Relaxed structures: HfTa3C4

In HfTa3C4, one C atom in 16 (next to 2 Hf and 4 Ta) was replaced by B, O or P. All runs used one cell of 32 atoms, in which the atoms and the lattice relaxed.

HfTa3C4 (Pm-3m), relaxed in r2SCAN+D3(BJ)-ATM:
{"group": "Pm-3m", "cell": {"a": 4.492}, "sites": [["C", "1b", 0.5, 0.5, 0.5], ["C", "3d", 0, 0, 0.5], ["Hf", "1a", 0, 0, 0], ["Ta", "3c", 0, 0.5, 0.5]]}

B substituting for C (next to 2 Hf and 4 Ta) in HfTa3C4 (Pm-3m), 1 in 16, relaxed in r2SCAN:
{"group": "I4/mmm", "cell": {"a": 9.01, "c": 9.028}, "sites": [["B", "2a", 0, 0, 0], ["C", "2b", 0, 0, 0.5], ["C", "4c", 0, 0.5, 0], ["C", "8h", 0.2492, 0.2492, 0.5], ["C", "16n", 0, 0.2506, 0.251], ["Hf", "4d", 0, 0.5, 0.25], ["Hf", "4e", 0, 0, 0.253], ["Ta", "8f", 0.25, 0.25, 0.25], ["Ta", "8i", 0, 0.249, 0], ["Ta", "8j", 0, 0.2514, 0.5]]}

B substituting for C (next to 2 Hf and 4 Ta) in HfTa3C4 (Pm-3m), 1 in 16, relaxed in PBE:
{"group": "I4/mmm", "cell": {"a": 9.037, "c": 9.052}, "sites": [["B", "2a", 0, 0, 0], ["C", "2b", 0, 0, 0.5], ["C", "4c", 0, 0.5, 0], ["C", "8h", 0.2494, 0.2494, 0.5], ["C", "16n", 0, 0.2504, 0.2507], ["Hf", "4d", 0, 0.5, 0.25], ["Hf", "4e", 0, 0, 0.2532], ["Ta", "8f", 0.25, 0.25, 0.25], ["Ta", "8i", 0, 0.2499, 0], ["Ta", "8j", 0, 0.2511, 0.5]]}

B substituting for C (next to 2 Hf and 4 Ta) in HfTa3C4 (Pm-3m), 1 in 16, relaxed in r2SCAN+D3(BJ)-ATM:
{"group": "I4/mmm", "cell": {"a": 8.994, "c": 9.011}, "sites": [["B", "2a", 0, 0, 0], ["C", "2b", 0, 0, 0.5], ["C", "4c", 0, 0.5, 0], ["C", "8h", 0.2492, 0.2492, 0.5], ["C", "16n", 0, 0.2506, 0.251], ["Hf", "4d", 0, 0.5, 0.25], ["Hf", "4e", 0, 0, 0.2529], ["Ta", "8f", 0.25, 0.25, 0.25], ["Ta", "8i", 0, 0.249, 0], ["Ta", "8j", 0, 0.2513, 0.5]]}

O substituting for C (next to 2 Hf and 4 Ta) in HfTa3C4 (Pm-3m), 1 in 16, relaxed in r2SCAN:
{"group": "I4/mmm", "cell": {"a": 9.02, "c": 8.979}, "sites": [["C", "2b", 0, 0, 0.5], ["C", "4c", 0, 0.5, 0], ["C", "8h", 0.2479, 0.2479, 0], ["C", "16n", 0, 0.2487, 0.2476], ["Hf", "4d", 0, 0.5, 0.25], ["Hf", "4e", 0, 0, 0.252], ["O", "2a", 0, 0, 0], ["Ta", "8f", 0.25, 0.25, 0.25], ["Ta", "8i", 0, 0.2684, 0], ["Ta", "8j", 0, 0.2484, 0.5]]}

O substituting for C (next to 2 Hf and 4 Ta) in HfTa3C4 (Pm-3m), 1 in 16, relaxed in PBE:
{"group": "I4/mmm", "cell": {"a": 9.048, "c": 9.008}, "sites": [["C", "2b", 0, 0, 0.5], ["C", "4c", 0, 0.5, 0], ["C", "8h", 0.2481, 0.2481, 0], ["C", "16n", 0, 0.2488, 0.2477], ["Hf", "4d", 0, 0.5, 0.25], ["Hf", "4e", 0, 0, 0.2523], ["O", "2a", 0, 0, 0], ["Ta", "8f", 0.25, 0.25, 0.25], ["Ta", "8i", 0, 0.2677, 0], ["Ta", "8j", 0, 0.2485, 0.5]]}

O substituting for C (next to 2 Hf and 4 Ta) in HfTa3C4 (Pm-3m), 1 in 16, relaxed in r2SCAN+D3(BJ)-ATM:
{"group": "I4/mmm", "cell": {"a": 9.003, "c": 8.963}, "sites": [["C", "2b", 0, 0, 0.5], ["C", "4c", 0, 0.5, 0], ["C", "8h", 0.2479, 0.2479, 0], ["C", "16n", 0, 0.2487, 0.2476], ["Hf", "4d", 0, 0.5, 0.25], ["Hf", "4e", 0, 0, 0.252], ["O", "2a", 0, 0, 0], ["Ta", "8f", 0.25, 0.25, 0.25], ["Ta", "8i", 0, 0.2681, 0], ["Ta", "8j", 0, 0.2484, 0.5]]}

P substituting for C (next to 2 Hf and 4 Ta) in HfTa3C4 (Pm-3m), 1 in 16, relaxed in r2SCAN:
{"group": "I4/mmm", "cell": {"a": 9.084, "c": 9.088}, "sites": [["C", "2b", 0, 0, 0.5], ["C", "4c", 0, 0.5, 0], ["C", "8h", 0.2498, 0.2498, 0.5], ["C", "16n", 0, 0.2502, 0.2501], ["Hf", "4d", 0, 0.5, 0.25], ["Hf", "4e", 0, 0, 0.2641], ["P", "2a", 0, 0, 0], ["Ta", "8f", 0.25, 0.25, 0.25], ["Ta", "8i", 0, 0.2678, 0], ["Ta", "8j", 0, 0.2535, 0.5]]}

P substituting for C (next to 2 Hf and 4 Ta) in HfTa3C4 (Pm-3m), 1 in 16, relaxed in PBE:
{"group": "I4/mmm", "cell": {"a": 9.111, "c": 9.113}, "sites": [["C", "2b", 0, 0, 0.5], ["C", "4c", 0, 0.5, 0], ["C", "8h", 0.2499, 0.2499, 0.5], ["C", "16n", 0, 0.2502, 0.25], ["Hf", "4d", 0, 0.5, 0.25], ["Hf", "4e", 0, 0, 0.2641], ["P", "2a", 0, 0, 0], ["Ta", "8f", 0.25, 0.25, 0.25], ["Ta", "8i", 0, 0.2676, 0], ["Ta", "8j", 0, 0.2531, 0.5]]}

P substituting for C (next to 2 Hf and 4 Ta) in HfTa3C4 (Pm-3m), 1 in 16, relaxed in r2SCAN+D3(BJ)-ATM:
{"group": "I4/mmm", "cell": {"a": 9.067, "c": 9.07}, "sites": [["C", "2b", 0, 0, 0.5], ["C", "4c", 0, 0.5, 0], ["C", "8h", 0.2498, 0.2498, 0.5], ["C", "16n", 0, 0.2502, 0.2501], ["Hf", "4d", 0, 0.5, 0.25], ["Hf", "4e", 0, 0, 0.264], ["P", "2a", 0, 0, 0], ["Ta", "8f", 0.25, 0.25, 0.25], ["Ta", "8i", 0, 0.2676, 0], ["Ta", "8j", 0, 0.2534, 0.5]]}
